Crystal record: ScCo5 (P6/mmm)

This crystal was derived from YCo5 (P6/mmm) by replacing Y by Sc.

Method
Structure relaxed by PBEsol in the program VASP. Also run on that structure: revTPSS (VASP). Relaxed separately: the machine-learned potential MACE-MPA-0.

Computing times, on virtual CPUs of a shared Intel Xeon server
Method | k-points | One run
PBEsol (VASP) | 9×9×10 | 80 s on 4 CPUs
revTPSS (VASP) | 9×9×10 | 7.2 min on 4 CPUs
MACE-MPA-0 | n/a | under 1 s on 1 CPU
One run is the wall time to compute the 6-atom cell from scratch, at fixed geometry with those k-points, plus any analysis of its bands, orbitals and charges, which differs between methods.

The density of states is a broadened average over interpolated bands, and can be 20% or more from the value at the Fermi level itself. Bulk ScCo5 was computed with parallel spins. At its relaxed geometry under PBEsol, the lower of two antiparallel starts ends about 60 meV per magnetic atom higher, and no other order was tried.

Structure
data_ScCo5
_symmetry_space_group_name_H-M 'P6/mmm'
_symmetry_Int_Tables_number 191
_cell_length_a 4.684
_cell_length_b 4.684
_cell_length_c 3.914
_cell_angle_alpha 90
_cell_angle_beta 90
_cell_angle_gamma 120
loop_
_atom_site_label
_atom_site_fract_x
_atom_site_fract_y
_atom_site_fract_z
Co1 0.3333 0.6667 0
Co2 0 0.5 0.5
Sc1 0 0 0

Properties
Formation energy (eV/atom): PBEsol gives −0.097, MACE-MPA-0 gives −0.106
Spin moment per atom (μB): PBEsol gives 1.13, revTPSS gives 1.18
Volume per atom (Å³): PBEsol gives 12.40, MACE-MPA-0 gives 13.04
Bulk modulus (GPa): MACE-MPA-0 gives 168
Density of states at E_F (states/eV per atom): PBEsol gives 1.51, revTPSS gives 1.33

It has no band gap in PBEsol, and the states at the Fermi level are mainly Co d.

Stability
At 0 K, MACE-MPA-0 finds it unstable, with imaginary vibration in a supercell of 48 atoms (down to 44i cm⁻¹).